Relaxed structures from a DFT study of P on Ge's site in GeO2 (P42/mnm)

They can include metastable forms and reference structures, such as a clean host or a free molecule. Learned potentials proposed many of the starting structures, and made any amorphous part.

A periodic cell (Ge31O64P, charge +1), relaxed in r2SCAN:
96
Lattice="0 8.8233 -5.7402 8.8233 0 -5.7402 -8.8233 0 -5.7402" pbc="T T T"
O 0.808 8.015 -15.935
O 1.324 5.792 -14.371
O -1.334 7.492 -14.364
O 3.031 7.5 -14.371
O 0.859 3.552 -12.912
O -0.857 5.276 -12.922
Ge -2.207 6.618 -12.917
Ge 2.198 6.625 -12.922
O -3.55 7.968 -12.922
O 0.854 7.97 -12.935
O 5.271 7.965 -12.912
O -1.354 3.081 -11.482
Ge 0.002 4.424 -11.482
O -3.064 5.76 -11.482
O 1.343 5.769 -11.482
O -5.745 7.472 -11.482
O -1.346 7.479 -11.482
O 3.054 7.481 -11.482
Ge 4.399 8.822 -11.482
O -0.809 0.81 -10.196
Ge -2.216 2.216 -10.063
O 0.858 3.551 -10.052
O 5.271 3.552 -10.051
O 3.55 5.273 -10.051
Ge -6.608 6.609 -10.063
O 5.272 7.965 -10.052
Ge 2.189 2.191 -10.047
O -3.555 3.555 -10.042
O -5.268 5.27 -10.042
O -0.856 5.276 -10.042
Ge -2.207 6.618 -10.047
Ge 2.198 6.626 -10.042
Ge 6.635 6.637 -10.048
O -3.55 7.967 -10.042
O 0.853 7.97 -10.028
Ge 0 0.001 -8.639
O -3.032 1.325 -8.631
O 1.334 1.334 -8.624
O -1.326 3.034 -8.63
O -5.767 3.058 -8.605
O 3.056 3.058 -8.618
Ge -4.412 4.413 -8.608
Ge 0 4.413 -8.612
Ge 4.411 4.414 -8.615
O -3.057 5.767 -8.605
O 1.325 5.791 -8.593
O 5.766 5.768 -8.619
O -1.334 7.491 -8.6
O 3.031 7.5 -8.593
O -5.273 0.86 -7.172
O -0.854 0.857 -7.195
O 3.548 0.858 -7.182
Ge -6.635 2.189 -7.176
Ge -2.2 2.199 -7.181
Ge 2.205 2.207 -7.176
Ge 6.606 2.217 -7.161
O 0.855 3.549 -7.182
O -3.552 3.552 -7.173
O 5.267 3.556 -7.181
O -5.273 5.273 -7.173
O -0.859 5.274 -7.172
O 3.555 5.271 -7.182
Ge -2.189 6.636 -7.176
Ge 2.214 6.609 -7.16
O 0.808 8.014 -7.028
Ge -4.401 0.003 -5.742
Ge 0 0.001 -5.741
O -7.565 1.258 -5.741
O -3.056 1.344 -5.741
O 1.345 1.345 -5.741
O 5.743 1.355 -5.742
O -5.791 3.034 -5.742
O -1.345 3.057 -5.742
O 3.063 3.066 -5.741
Ge -4.412 4.413 -5.742
Ge -0.003 4.401 -5.741
Ge 4.411 4.413 -5.742
O 1.355 5.743 -5.741
O -3.034 5.791 -5.742
O -1.261 7.565 -5.742
O -5.273 0.861 -4.312
O -0.855 0.856 -4.288
O 3.549 0.858 -4.302
Ge -2.2 2.2 -4.301
Ge 2.205 2.207 -4.306
O 0.856 3.549 -4.301
O -0.859 5.274 -4.312
Ge -4.412 0.001 -2.872
Ge 4.411 0.001 -2.872
O -3.033 1.325 -2.853
O 1.333 1.334 -2.859
O -1.325 3.033 -2.853
Ge -0.001 4.413 -2.872
Ge -0.001 0.001 -2.843
O -0.809 0.81 -1.288
P 0.002 0.002 -0.002

A periodic cell (Ge31O64P, charge -1), relaxed in r2SCAN:
96
Lattice="0 8.8233 -5.7402 8.8233 0 -5.7402 -8.8233 0 -5.7402" pbc="T T T"
O 0.816 8.021 -15.943
O 1.328 5.79 -14.373
O -1.323 7.501 -14.365
O 3.044 7.506 -14.372
O 0.866 3.553 -12.911
O -0.855 5.287 -12.922
Ge -2.201 6.624 -12.918
Ge 2.204 6.63 -12.922
O -3.537 7.971 -12.923
O 0.866 7.97 -12.935
O 5.283 7.97 -12.91
O -1.346 3.093 -11.481
Ge -4.407 4.418 -11.482
Ge 0.007 4.43 -11.482
O -3.065 5.761 -11.483
O 1.344 5.769 -11.481
O -5.731 7.478 -11.481
O -1.336 7.488 -11.482
O 3.066 7.489 -11.482
O -0.804 0.817 -10.203
Ge -2.213 2.225 -10.065
Ge 2.19 2.192 -10.05
O 0.865 3.552 -10.053
Ge -6.601 6.612 -10.065
O 5.284 7.97 -10.053
O -3.547 3.559 -10.043
O 5.284 3.554 -10.048
O -5.267 5.277 -10.043
O -0.855 5.287 -10.042
O 3.551 5.285 -10.047
Ge -2.201 6.624 -10.047
Ge 2.204 6.631 -10.041
Ge 6.636 6.638 -10.042
O -3.537 7.971 -10.042
O 0.865 7.971 -10.028
Ge -4.408 0.007 -8.611
Ge 0.005 0.007 -8.641
O -3.036 1.331 -8.632
O 1.334 1.336 -8.625
O -1.317 3.045 -8.632
O -5.757 3.067 -8.603
O 3.066 3.067 -8.619
Ge -8.818 4.417 -8.611
Ge -4.408 4.417 -8.608
Ge 0.005 4.418 -8.612
Ge 4.415 4.416 -8.615
O -3.059 5.767 -8.61
O 1.329 5.789 -8.591
O 5.764 5.767 -8.614
O -1.323 7.501 -8.6
O 3.045 7.505 -8.591
O -5.274 0.867 -7.17
O -0.856 0.867 -7.195
O 3.546 0.865 -7.182
Ge -6.634 2.192 -7.173
Ge -2.195 2.205 -7.181
Ge 2.212 2.214 -7.177
Ge 6.611 2.224 -7.158
O 0.864 3.549 -7.183
O -3.54 3.554 -7.176
O 5.277 3.558 -7.18
O -5.272 5.285 -7.175
O -0.856 5.284 -7.17
O 3.555 5.278 -7.18
Ge -2.187 6.638 -7.182
Ge 2.222 6.613 -7.158
O 0.816 8.019 -7.022
Ge -4.395 0.008 -5.742
Ge 0.005 0.007 -5.742
Ge 4.404 0.004 -5.741
O -7.567 1.259 -5.742
O -3.057 1.346 -5.741
O 1.346 1.349 -5.742
O 5.742 1.357 -5.741
O -5.779 3.045 -5.742
O -1.335 3.067 -5.741
O 3.074 3.075 -5.741
Ge -4.41 4.415 -5.742
Ge 0.003 4.405 -5.742
O 1.354 5.744 -5.742
O -3.032 5.793 -5.742
O -1.248 7.576 -5.741
P -0.004 8.82 -5.744
O -5.274 0.866 -4.313
O -0.855 0.865 -4.287
O 3.547 0.865 -4.301
Ge -2.194 2.205 -4.301
Ge 2.211 2.213 -4.305
O 0.865 3.549 -4.301
O -0.856 5.284 -4.313
Ge -4.407 0.006 -2.872
O -3.037 1.332 -2.851
O 1.333 1.336 -2.859
O -1.318 3.045 -2.851
Ge 0.006 0.007 -2.839
O -0.806 0.817 -1.281

A periodic cell (Ge77O156P, charge +1), relaxed in r2SCAN:
234
Lattice="0 13.235 2.8701 -13.235 0 2.8701 8.8233 4.4117 11.4803" pbc="T T T"
O -0.808 0.808 1.287
O -5.267 0.859 1.436
Ge -2.223 2.224 1.417
O -0.858 5.267 1.436
O -3.031 1.326 2.844
O -1.326 3.031 2.844
P -13.234 0.001 2.87
O -11.976 1.259 2.87
O -7.474 1.345 2.869
O 1.332 1.332 2.857
O -10.211 3.025 2.87
O -5.761 3.066 2.868
Ge -8.831 4.404 2.87
Ge -4.416 4.416 2.871
Ge 0.004 4.408 2.866
O -7.479 5.756 2.87
O -3.065 5.761 2.868
O 1.347 5.757 2.869
O -5.756 7.479 2.871
O -1.345 7.475 2.869
Ge -4.404 8.831 2.871
Ge -0.002 8.815 2.871
O -3.025 10.21 2.871
O -1.26 11.975 2.871
O 0.808 12.427 4.157
O -9.697 0.852 4.296
Ge -11.049 2.185 4.306
Ge -6.614 2.205 4.303
Ge -2.204 2.203 4.296
Ge 2.206 2.205 4.306
O -12.383 3.537 4.295
O -7.978 3.541 4.3
O -3.548 3.548 4.298
O 0.857 3.546 4.3
O -9.692 5.255 4.301
O -5.267 5.267 4.308
O -0.862 5.259 4.298
Ge -11.028 6.616 4.306
Ge -6.615 6.614 4.304
Ge -2.204 6.615 4.303
Ge 2.208 6.613 4.306
O -7.962 7.961 4.304
O -3.541 7.978 4.301
O 0.859 7.966 4.306
O -9.676 9.675 4.307
O -5.255 9.692 4.302
O -0.852 9.697 4.296
Ge -6.616 11.028 4.306
Ge -2.184 11.05 4.307
O -3.538 12.383 4.296
O -10.183 3.052 5.734
O -5.759 3.064 5.739
O -1.347 3.059 5.734
O 3.063 3.064 5.742
Ge -8.825 4.406 5.739
Ge -4.408 4.408 5.743
Ge -0.001 4.408 5.739
O -7.475 5.754 5.74
O -3.064 5.759 5.738
O 1.347 5.756 5.74
O -10.168 7.471 5.74
O -5.755 7.475 5.74
O -1.346 7.476 5.736
O 3.067 7.473 5.74
Ge -8.813 8.813 5.741
Ge -4.406 8.825 5.74
Ge -0.005 8.824 5.736
O -11.876 10.157 5.741
O -7.471 10.168 5.741
O -3.051 10.183 5.734
O 1.325 10.204 5.715
O -10.158 11.877 5.741
O -5.757 11.888 5.739
O -1.331 11.904 5.727
Ge -8.815 13.237 5.741
Ge -4.408 13.231 5.736
Ge 0 13.235 5.708
O 0.855 12.38 7.147
O -0.856 14.092 7.146
Ge -6.616 2.206 7.174
Ge -2.206 2.206 7.175
O -7.967 3.549 7.175
O -3.552 3.552 7.182
O 0.856 3.551 7.176
O 5.276 3.554 7.181
O -9.681 5.264 7.174
O -5.265 5.265 7.183
O -0.861 5.268 7.174
O 3.563 5.274 7.181
Ge -6.611 6.61 7.177
Ge -2.205 6.616 7.173
Ge 2.205 6.617 7.175
O -7.958 7.958 7.178
O -3.549 7.967 7.176
O 0.862 7.974 7.169
O -9.674 9.674 7.176
O -5.264 9.682 7.175
O -0.857 9.688 7.17
O 3.549 9.686 7.164
Ge -11.011 11.011 7.159
Ge -6.613 11.027 7.176
Ge -2.205 11.03 7.176
Ge 2.201 11.033 7.166
O -7.966 12.376 7.176
O -3.546 12.379 7.171
O -5.259 14.097 7.169
O -5.758 3.066 8.616
O -1.353 3.065 8.617
O 3.063 3.066 8.615
Ge -8.82 4.411 8.612
Ge -4.41 4.41 8.624
Ge -0.004 4.41 8.612
Ge 4.413 4.407 8.615
O 5.792 5.737 8.636
O -7.469 5.755 8.618
O -3.065 5.758 8.615
O 1.344 5.759 8.61
O -5.755 7.47 8.618
O -1.348 7.475 8.609
O 3.062 7.479 8.61
Ge -8.815 8.815 8.613
Ge -4.411 8.821 8.613
Ge -0.001 8.826 8.608
Ge 4.403 8.832 8.608
O -7.473 10.168 8.611
O -3.064 10.172 8.612
O 1.343 10.177 8.603
O -10.204 11.91 8.585
O -5.756 11.888 8.611
O -1.347 11.889 8.605
O 3.057 11.892 8.603
Ge -8.825 13.24 8.606
Ge -4.408 13.237 8.609
Ge -0.002 13.237 8.596
Ge 4.409 13.236 8.609
O -7.475 14.581 8.606
O -3.059 14.582 8.604
O 1.346 14.581 8.605
O -0.866 5.268 10.05
O 3.554 5.271 10.045
Ge -2.207 6.617 10.045
Ge 2.201 6.62 10.044
O 0.852 7.965 10.046
O 5.262 7.973 10.045
O -0.863 9.68 10.045
O 3.546 9.689 10.042
Ge -6.617 11.03 10.046
Ge -2.207 11.03 10.047
Ge 2.199 11.037 10.044
O -7.975 12.373 10.039
O -3.551 12.379 10.047
O 0.853 12.382 10.038
O 5.27 12.383 10.046
O -9.688 14.093 10.04
O -5.267 14.096 10.045
O -0.86 14.095 10.038
O 3.555 14.098 10.046
Ge 2.204 15.441 10.047
O 0.847 3.55 10.052
O -3.555 3.555 10.075
O -5.266 5.267 10.074
Ge -6.613 6.614 10.055
Ge 6.599 6.637 10.062
O -7.961 7.961 10.056
O -3.554 7.959 10.051
O -5.274 9.672 10.052
Ge -4.413 4.412 11.514
Ge -0.004 4.416 11.485
Ge 4.403 4.41 11.48
O -3.08 5.743 11.493
O 1.345 5.759 11.482
O 5.746 5.77 11.48
O -5.737 7.444 11.506
O -1.36 7.464 11.486
O 3.059 7.479 11.48
O 7.465 7.49 11.48
Ge -4.407 8.823 11.485
Ge -0.006 8.822 11.481
Ge 4.401 8.834 11.479
O -7.479 10.174 11.48
O -3.066 10.171 11.485
O 1.343 10.172 11.481
O 5.756 10.176 11.48
O -5.759 11.891 11.481
O -1.348 11.888 11.483
O 3.063 11.893 11.481
Ge -4.411 13.239 11.482
Ge -0.004 13.239 11.478
Ge 4.414 13.242 11.482
O -7.475 14.583 11.479
O -3.065 14.588 11.487
O 1.347 14.583 11.482
O 5.771 14.595 11.487
O -0.875 5.264 12.925
Ge -2.227 6.597 12.914
Ge 2.204 6.619 12.915
O -3.56 7.949 12.925
O 0.843 7.955 12.919
O 5.264 7.971 12.914
O -5.271 9.681 12.915
O -0.871 9.669 12.92
O 3.55 9.686 12.916
Ge -6.62 11.034 12.915
Ge -2.207 11.032 12.917
Ge 2.203 11.033 12.916
Ge 6.616 11.031 12.915
O -3.55 12.388 12.923
O 0.855 12.38 12.913
O 5.28 12.392 12.919
O -5.268 14.101 12.921
O -0.864 14.098 12.923
O 3.566 14.106 12.921
O 7.971 14.11 12.926
Ge -6.617 15.442 12.915
Ge -2.208 15.444 12.925
Ge 2.203 15.442 12.918
Ge 6.638 15.463 12.915
O 5.285 16.795 12.925
O -5.22 5.22 13.064
Ge 0.004 13.231 14.35
Ge -4.41 8.832 14.35
O -3.067 10.172 14.351
O -5.759 11.89 14.352
O -1.347 11.886 14.352
Ge -4.416 13.239 14.355
O -3.086 14.616 14.376
O 1.349 14.581 14.353
O -5.744 16.315 14.364
O -1.381 16.321 14.377
O 3.062 16.302 14.352
O -3.553 12.38 15.785
Ge -2.188 15.423 15.804
O 0.855 16.788 15.785
O -3.603 16.838 15.934

A periodic cell (Ge31O64P, charge +1), relaxed in HSE06:
96
Lattice="0 8.8233 -5.7402 8.8233 0 -5.7402 -8.8233 0 -5.7402" pbc="T T T"
O 0.804 8.019 -15.932
O 1.336 5.792 -14.371
O -1.336 7.489 -14.364
O 3.032 7.489 -14.371
O 0.853 3.555 -12.912
O -0.851 5.271 -12.922
Ge -2.205 6.62 -12.915
Ge 2.199 6.625 -12.92
O -3.554 7.973 -12.922
O 0.852 7.972 -12.934
O 5.268 7.971 -12.913
O -1.364 3.076 -11.482
Ge 0.001 4.422 -11.482
O -3.06 5.765 -11.482
O 1.348 5.77 -11.482
O -5.75 7.462 -11.482
O -1.349 7.476 -11.482
O 3.053 7.476 -11.482
Ge 4.402 8.822 -11.482
O -0.806 0.806 -10.192
Ge -2.225 2.225 -10.064
O 0.852 3.554 -10.051
O 5.265 3.558 -10.051
O 3.557 5.267 -10.052
Ge -6.599 6.6 -10.064
O 5.268 7.971 -10.051
Ge 2.188 2.19 -10.04
O -3.564 3.564 -10.042
O -5.261 5.262 -10.042
O -0.851 5.271 -10.042
Ge -2.205 6.62 -10.049
Ge 2.199 6.625 -10.043
Ge 6.635 6.636 -10.041
O -3.554 7.974 -10.042
O 0.852 7.971 -10.03
Ge -0.001 0.001 -8.633
O -3.033 1.337 -8.631
O 1.335 1.336 -8.624
O -1.337 3.034 -8.631
O -5.773 3.053 -8.61
O 3.05 3.053 -8.614
Ge -4.412 4.413 -8.607
Ge -0.001 4.412 -8.612
Ge 4.411 4.413 -8.616
O -3.051 5.773 -8.61
O 1.335 5.791 -8.592
O 5.772 5.773 -8.614
O -1.336 7.489 -8.599
O 3.032 7.489 -8.593
O -5.27 0.855 -7.173
O -0.853 0.854 -7.194
O 3.553 0.852 -7.181
Ge -6.635 2.19 -7.183
Ge -2.2 2.2 -7.18
Ge 2.204 2.206 -7.175
Ge 6.598 2.226 -7.159
O -3.558 3.558 -7.172
O 0.85 3.554 -7.181
O 5.26 3.564 -7.182
O -5.266 5.267 -7.172
O -0.853 5.271 -7.173
O 3.562 5.263 -7.182
Ge -2.189 6.636 -7.182
Ge 2.224 6.601 -7.16
O 0.804 8.02 -7.031
P -8.822 0.003 -5.74
Ge -4.403 0.003 -5.742
Ge -0.001 0.001 -5.742
O -7.559 1.265 -5.742
O -3.054 1.349 -5.742
O 1.348 1.349 -5.742
O 5.748 1.364 -5.742
O -5.803 3.022 -5.741
O -1.349 3.055 -5.742
O 3.058 3.061 -5.742
Ge -4.412 4.413 -5.742
Ge -0.003 4.403 -5.742
Ge 4.411 4.412 -5.742
O 1.363 5.749 -5.742
O -3.021 5.803 -5.742
O -1.267 7.559 -5.742
O -5.269 0.854 -4.311
O -0.853 0.854 -4.29
O 3.553 0.852 -4.302
Ge -2.2 2.201 -4.303
Ge 2.204 2.206 -4.308
O 0.85 3.554 -4.302
O -0.853 5.27 -4.311
Ge -4.412 0.001 -2.871
Ge -0.001 0.001 -2.851
Ge 4.411 0.001 -2.872
O -3.033 1.337 -2.852
O 1.335 1.336 -2.858
O -1.337 3.033 -2.852
Ge -0.001 4.413 -2.871
O -0.804 0.805 -1.292

A periodic cell (Ge31O64P, net moment 1 μB), relaxed in HSE06:
96
Lattice="0 8.8233 -5.7402 8.8233 0 -5.7402 -8.8233 0 -5.7402" pbc="T T T"
O 0.812 8.022 -15.93
O 1.337 5.795 -14.371
O -1.33 7.495 -14.364
O 3.039 7.497 -14.371
O 0.86 3.559 -12.912
O -0.849 5.278 -12.921
Ge -2.2 6.624 -12.915
Ge 2.204 6.63 -12.921
O -3.546 7.976 -12.921
O 0.859 7.975 -12.933
O 5.275 7.974 -12.912
O -1.355 3.083 -11.482
Ge -4.407 4.418 -11.482
Ge 0.007 4.428 -11.482
O -3.057 5.768 -11.482
O 1.352 5.774 -11.482
O -5.742 7.47 -11.482
O -1.343 7.483 -11.482
O 3.06 7.483 -11.482
O -0.803 0.814 -10.19
Ge -2.218 2.229 -10.063
O 0.86 3.559 -10.051
Ge -6.597 6.607 -10.063
O 5.276 7.974 -10.051
Ge 2.194 2.196 -10.042
O -3.556 3.566 -10.043
O 5.274 3.56 -10.049
O -5.259 5.269 -10.043
O -0.849 5.279 -10.042
O 3.559 5.276 -10.049
Ge -2.2 6.624 -10.049
Ge 2.204 6.63 -10.042
Ge 6.637 6.639 -10.04
O -3.547 7.976 -10.043
O 0.859 7.974 -10.031
Ge -4.407 0.006 -8.612
Ge 0.005 0.006 -8.632
O -3.03 1.339 -8.631
O 1.339 1.34 -8.624
O -1.328 3.041 -8.631
O -5.765 3.06 -8.61
O 3.058 3.06 -8.614
Ge -8.819 4.418 -8.612
Ge -4.407 4.418 -8.608
Ge 0.005 4.418 -8.612
Ge 4.416 4.417 -8.616
O -3.05 5.775 -8.611
O 1.338 5.795 -8.592
O 5.774 5.775 -8.613
O -1.33 7.495 -8.599
O 3.039 7.497 -8.592
O -5.266 0.862 -7.172
O -0.85 0.861 -7.192
O 3.556 0.86 -7.181
Ge -6.629 2.196 -7.181
Ge -2.195 2.206 -7.181
Ge 2.21 2.211 -7.175
Ge 6.606 2.229 -7.16
O -3.549 3.561 -7.175
O 0.858 3.557 -7.181
O 5.267 3.566 -7.181
O -5.264 5.276 -7.175
O -0.851 5.277 -7.172
O 3.565 5.269 -7.181
Ge -2.186 6.639 -7.183
Ge 2.227 6.607 -7.16
O 0.812 8.022 -7.033
P -8.822 0.003 -5.741
Ge -4.397 0.008 -5.742
Ge 0.005 0.006 -5.742
Ge 4.406 0.004 -5.742
O -7.555 1.27 -5.742
O -3.051 1.353 -5.742
O 1.352 1.353 -5.742
O 5.751 1.366 -5.742
O -5.792 3.033 -5.742
O -1.342 3.062 -5.742
O 3.066 3.068 -5.742
Ge -4.408 4.417 -5.742
Ge 0.002 4.408 -5.742
O -3.021 5.804 -5.742
O 1.364 5.753 -5.742
O -1.258 7.567 -5.742
O -5.266 0.862 -4.311
O -0.85 0.861 -4.291
O 3.556 0.86 -4.302
Ge -2.195 2.206 -4.302
Ge 2.21 2.211 -4.308
O 0.858 3.557 -4.302
O -0.851 5.277 -4.311
Ge -4.407 0.006 -2.872
Ge 0.005 0.006 -2.852
O -3.03 1.339 -2.852
O 1.339 1.34 -2.859
O -1.328 3.041 -2.852
O -0.802 0.814 -1.293

A periodic cell (Ge31O64P, charge +1), relaxed in DD-RSH-CAM:
96
Lattice="0 8.8233 -5.7402 8.8233 0 -5.7402 -8.8233 0 -5.7402" pbc="T T T"
O 0.801 8.023 -15.936
O -1.338 7.487 -14.365
O 0.847 3.557 -12.914
O -0.846 5.269 -12.921
Ge -2.205 6.62 -12.916
Ge 2.196 6.627 -12.922
O -3.555 7.979 -12.92
O 0.847 7.977 -12.937
O 5.266 7.976 -12.914
O -1.372 3.078 -11.482
Ge 0.004 4.421 -11.482
O -3.056 5.769 -11.482
O 1.352 5.775 -11.482
O -5.747 7.453 -11.482
O -1.352 7.473 -11.482
O 3.049 7.472 -11.482
Ge 4.403 8.82 -11.482
O -0.802 0.803 -10.196
Ge -2.232 2.232 -10.066
O 5.262 3.562 -10.053
O 3.56 5.263 -10.053
Ge -6.593 6.593 -10.066
Ge 2.184 2.186 -10.043
O -3.568 3.568 -10.042
O 0.847 3.557 -10.049
O -5.256 5.257 -10.042
O -0.846 5.27 -10.043
Ge -2.205 6.619 -10.047
Ge 2.196 6.627 -10.042
Ge 6.638 6.64 -10.044
O -3.555 7.979 -10.043
O 0.847 7.977 -10.026
O 5.266 7.976 -10.049
Ge -0.001 0.001 -8.642
O -3.035 1.346 -8.632
O 1.337 1.339 -8.625
O -5.778 3.047 -8.607
O -1.346 3.036 -8.632
O 3.045 3.047 -8.616
Ge -4.412 4.413 -8.605
Ge -0.001 4.413 -8.612
Ge 4.411 4.413 -8.618
O -7.478 5.79 -8.632
O -3.046 5.779 -8.607
O 1.345 5.79 -8.591
O 5.777 5.779 -8.616
O -5.79 7.479 -8.632
O -1.338 7.487 -8.599
O 3.034 7.479 -8.591
O -5.268 0.849 -7.174
O -0.848 0.849 -7.197
O 3.554 0.847 -7.18
Ge -6.639 2.186 -7.18
Ge -2.198 2.198 -7.182
Ge 2.204 2.206 -7.176
Ge 6.591 2.233 -7.158
O -3.562 3.562 -7.171
O 0.845 3.555 -7.18
O 5.255 3.568 -7.181
O -5.263 5.263 -7.171
O -0.848 5.268 -7.174
O 3.567 5.257 -7.182
Ge -2.185 6.64 -7.18
Ge 2.231 6.593 -7.157
O 0.802 8.022 -7.028
Ge -4.404 0.006 -5.742
Ge -0.001 0.001 -5.742
O -7.56 1.265 -5.741
O -3.05 1.354 -5.742
O 1.351 1.352 -5.742
O 5.746 1.373 -5.742
O -5.811 3.014 -5.742
O -1.354 3.05 -5.742
O 3.055 3.056 -5.742
Ge -4.412 4.413 -5.742
Ge -0.005 4.404 -5.742
Ge 4.411 4.413 -5.741
O 1.371 5.747 -5.742
O -3.014 5.811 -5.742
O -1.266 7.559 -5.741
O -5.268 0.849 -4.309
O -0.848 0.849 -4.286
O 3.554 0.847 -4.303
Ge -2.198 2.198 -4.301
Ge 2.204 2.206 -4.308
O 0.845 3.556 -4.303
O -0.848 5.268 -4.309
Ge -4.412 0.001 -2.872
Ge 4.411 0.001 -2.871
O -3.035 1.346 -2.851
O 1.337 1.339 -2.858
O -1.346 3.036 -2.851
Ge -0.001 4.413 -2.872
Ge -0.001 0.001 -2.841
O -0.802 0.803 -1.288
P 0.001 0.002 -0.002

A periodic cell (Ge31O64P, net moment 1 μB), relaxed in DD-RSH-CAM:
96
Lattice="0 8.8233 -5.7402 8.8233 0 -5.7402 -8.8233 0 -5.7402" pbc="T T T"
O 0.808 8.026 -15.932
O 1.343 5.796 -14.372
O -1.332 7.493 -14.364
O 3.038 7.491 -14.371
O 0.856 3.561 -12.913
O -0.845 5.275 -12.921
Ge -2.2 6.625 -12.915
Ge 2.204 6.63 -12.921
O -3.55 7.979 -12.921
O 0.857 7.977 -12.933
O 5.273 7.978 -12.913
O -1.359 3.079 -11.482
Ge -4.407 4.418 -11.482
Ge 0.007 4.427 -11.482
O -3.054 5.771 -11.482
O 1.355 5.776 -11.482
O -5.746 7.466 -11.482
O -1.345 7.48 -11.482
O 3.058 7.48 -11.482
O -0.798 0.81 -10.191
Ge -2.221 2.231 -10.064
O 0.856 3.561 -10.051
Ge -6.594 6.604 -10.064
O 5.273 7.978 -10.051
Ge 2.194 2.195 -10.041
O -3.56 3.57 -10.043
O 5.27 3.564 -10.049
O -5.254 5.265 -10.043
O -0.845 5.276 -10.043
O 3.563 5.272 -10.049
Ge -2.2 6.625 -10.049
Ge 2.204 6.63 -10.042
Ge 6.638 6.639 -10.038
O -3.55 7.98 -10.043
O 0.857 7.977 -10.031
Ge -4.407 0.006 -8.612
Ge 0.004 0.006 -8.631
O -3.029 1.345 -8.631
O 1.341 1.343 -8.625
O -1.334 3.04 -8.631
O -5.769 3.056 -8.611
O 3.054 3.056 -8.612
Ge -8.819 4.418 -8.612
Ge -4.407 4.418 -8.608
Ge 0.005 4.418 -8.612
Ge 4.416 4.417 -8.616
O -3.046 5.779 -8.612
O 1.343 5.796 -8.592
O 5.777 5.779 -8.612
O -1.332 7.493 -8.599
O 3.038 7.491 -8.592
O -5.264 0.857 -7.173
O -0.848 0.859 -7.192
O 3.559 0.856 -7.181
Ge -6.63 2.195 -7.183
Ge -2.195 2.206 -7.181
Ge 2.209 2.211 -7.174
Ge 6.603 2.231 -7.159
O -3.553 3.564 -7.174
O 0.854 3.56 -7.181
O 5.263 3.57 -7.18
O -5.26 5.272 -7.174
O -0.846 5.275 -7.173
O 3.569 5.265 -7.18
Ge -2.185 6.639 -7.185
Ge 2.23 6.604 -7.159
O 0.808 8.027 -7.032
P -8.822 0.003 -5.741
Ge -4.398 0.008 -5.742
Ge 0.005 0.006 -5.742
Ge 4.407 0.004 -5.742
O -7.553 1.272 -5.742
O -3.049 1.357 -5.742
O 1.354 1.356 -5.742
O 5.755 1.37 -5.742
O -5.798 3.027 -5.742
O -1.346 3.06 -5.742
O 3.063 3.065 -5.742
Ge -4.408 4.417 -5.742
Ge 0.002 4.409 -5.742
O -3.014 5.81 -5.742
O 1.368 5.757 -5.742
O -1.259 7.566 -5.742
O -5.264 0.857 -4.311
O -0.848 0.859 -4.291
O 3.559 0.856 -4.302
Ge -2.195 2.206 -4.302
Ge 2.209 2.211 -4.309
O 0.854 3.561 -4.303
O -0.847 5.275 -4.311
Ge -4.407 0.006 -2.872
Ge 0.005 0.006 -2.853
O -3.029 1.345 -2.852
O 1.341 1.343 -2.859
O -1.334 3.04 -2.852
O -0.798 0.809 -1.292
